Relaxed structures: Cs2TlAlCl6

Biaxial strain was applied to Cs2TlAlCl6 in the (111) plane. Positive strain is tensile. Indices refer to the conventional cell of the ordered crystal (Fm-3m). The atoms and the rest of the lattice relaxed, so that the only stress is the imposed one.

Cs2TlAlCl6 (Fm-3m), relaxed in HSE06 (VASP):
{"group": "Fm-3m", "cell": {"a": 10.845}, "sites": [["Al", "4b", 0, 0, 0.5], ["Cl", "24e", 0, 0, 0.2847], ["Cs", "8c", 0.25, 0.25, 0.25], ["Tl", "4a", 0, 0, 0]]}

Cs2TlAlCl6 (Fm-3m), -1.5% biaxial strain in the (111) plane, relaxed in HSE06 (VASP):
{"group": "R-3m", "cell": {"a": 7.554, "c": 19.206}, "sites": [["Al", "3b", 0, 0, 0.5], ["Cl", "18h", 0.0424, 0.5212, 0.2369], ["Cs", "6c", 0, 0, 0.2476], ["Tl", "3a", 0, 0, 0]]}

Cs2TlAlCl6 (Fm-3m), -1.5% biaxial strain in the (111) plane, relaxed in PBEsol (VASP):
{"group": "R-3m", "cell": {"a": 7.418, "c": 18.875}, "sites": [["Al", "3b", 0, 0, 0.5], ["Cl", "18h", 0.0378, 0.5189, 0.2379], ["Cs", "6c", 0, 0, 0.2477], ["Tl", "3a", 0, 0, 0]]}

Cs2TlAlCl6 (Fm-3m), -1.5% biaxial strain in the (111) plane, relaxed in r2SCAN (VASP):
{"group": "R-3m", "cell": {"a": 7.491, "c": 19.013}, "sites": [["Al", "3b", 0, 0, 0.5], ["Cl", "18h", 0.0403, 0.5201, 0.2375], ["Cs", "6c", 0, 0, 0.2492], ["Tl", "3a", 0, 0, 0]]}

Cs2TlAlCl6 (Fm-3m), -0.75% biaxial strain in the (111) plane, relaxed in HSE06 (VASP):
{"group": "R-3m", "cell": {"a": 7.611, "c": 18.99}, "sites": [["Al", "3b", 0, 0, 0.5], ["Cl", "18h", 0.0443, 0.5222, 0.2377], ["Cs", "6c", 0, 0, 0.249], ["Tl", "3a", 0, 0, 0]]}

Cs2TlAlCl6 (Fm-3m), -0.75% biaxial strain in the (111) plane, relaxed in PBEsol (VASP):
{"group": "R-3m", "cell": {"a": 7.474, "c": 18.645}, "sites": [["Al", "3b", 0, 0, 0.5], ["Cl", "18h", 0.0399, 0.52, 0.2388], ["Cs", "6c", 0, 0, 0.2492], ["Tl", "3a", 0, 0, 0]]}

Cs2TlAlCl6 (Fm-3m), -0.75% biaxial strain in the (111) plane, relaxed in r2SCAN (VASP):
{"group": "R-3m", "cell": {"a": 7.548, "c": 18.812}, "sites": [["Al", "3b", 0, 0, 0.5], ["Cl", "18h", 0.0422, 0.5211, 0.2383], ["Cs", "6c", 0, 0, 0.2497], ["Tl", "3a", 0, 0, 0]]}

Cs2TlAlCl6 (Fm-3m), +0.75% biaxial strain in the (111) plane, relaxed in HSE06 (VASP):
{"group": "R-3m", "cell": {"a": 7.726, "c": 18.624}, "sites": [["Al", "3b", 0, 0, 0.5], ["Cl", "18h", 0.048, 0.524, 0.239], ["Cs", "6c", 0, 0, 0.2507], ["Tl", "3a", 0, 0, 0]]}

Cs2TlAlCl6 (Fm-3m), +0.75% biaxial strain in the (111) plane, relaxed in PBEsol (VASP):
{"group": "R-3m", "cell": {"a": 7.587, "c": 18.263}, "sites": [["Al", "3b", 0, 0, 0.5], ["Cl", "18h", 0.0437, 0.5218, 0.2403], ["Cs", "6c", 0, 0, 0.2505], ["Tl", "3a", 0, 0, 0]]}

Cs2TlAlCl6 (Fm-3m), +0.75% biaxial strain in the (111) plane, relaxed in r2SCAN (VASP):
{"group": "R-3m", "cell": {"a": 7.662, "c": 18.456}, "sites": [["Al", "3b", 0, 0, 0.5], ["Cl", "18h", 0.0458, 0.5229, 0.2396], ["Cs", "6c", 0, 0, 0.2502], ["Tl", "3a", 0, 0, 0]]}

Cs2TlAlCl6 (Fm-3m), +1.5% biaxial strain in the (111) plane, relaxed in HSE06 (VASP):
{"group": "R-3m", "cell": {"a": 7.784, "c": 18.464}, "sites": [["Al", "3b", 0, 0, 0.5], ["Cl", "18h", 0.0497, 0.5249, 0.2396], ["Cs", "6c", 0, 0, 0.2512], ["Tl", "3a", 0, 0, 0]]}

Cs2TlAlCl6 (Fm-3m), +1.5% biaxial strain in the (111) plane, relaxed in PBEsol (VASP):
{"group": "R-3m", "cell": {"a": 7.644, "c": 18.093}, "sites": [["Al", "3b", 0, 0, 0.5], ["Cl", "18h", 0.0454, 0.5227, 0.2409], ["Cs", "6c", 0, 0, 0.2508], ["Tl", "3a", 0, 0, 0]]}

Cs2TlAlCl6 (Fm-3m), +1.5% biaxial strain in the (111) plane, relaxed in r2SCAN (VASP):
{"group": "R-3m", "cell": {"a": 7.719, "c": 18.291}, "sites": [["Al", "3b", 0, 0, 0.5], ["Cl", "18h", 0.0476, 0.5238, 0.2403], ["Cs", "6c", 0, 0, 0.2501], ["Tl", "3a", 0, 0, 0]]}

Cs2TlAlCl6 (Fm-3m), +1.5% biaxial strain in the (111) plane, other dimensions held, relaxed in HSE06 (VASP):
{"group": "R-3m", "cell": {"a": 7.784, "c": 18.784}, "sites": [["Al", "3b", 0, 0, 0.5], ["Cl", "18h", 0.0493, 0.5247, 0.2386], ["Cs", "6c", 0, 0, 0.251], ["Tl", "3a", 0, 0, 0]]}

Cs2TlAlCl6 (Fm-3m), +1.5% biaxial strain in the (111) plane, other dimensions held, relaxed in PBEsol (VASP):
{"group": "R-3m", "cell": {"a": 7.644, "c": 18.446}, "sites": [["Al", "3b", 0, 0, 0.5], ["Cl", "18h", 0.0448, 0.5224, 0.2398], ["Cs", "6c", 0, 0, 0.2507], ["Tl", "3a", 0, 0, 0]]}

Cs2TlAlCl6 (Fm-3m), +1.5% biaxial strain in the (111) plane, other dimensions held, relaxed in r2SCAN (VASP):
{"group": "R-3m", "cell": {"a": 7.719, "c": 18.627}, "sites": [["Al", "3b", 0, 0, 0.5], ["Cl", "18h", 0.047, 0.5235, 0.2392], ["Cs", "6c", 0, 0, 0.2504], ["Tl", "3a", 0, 0, 0]]}
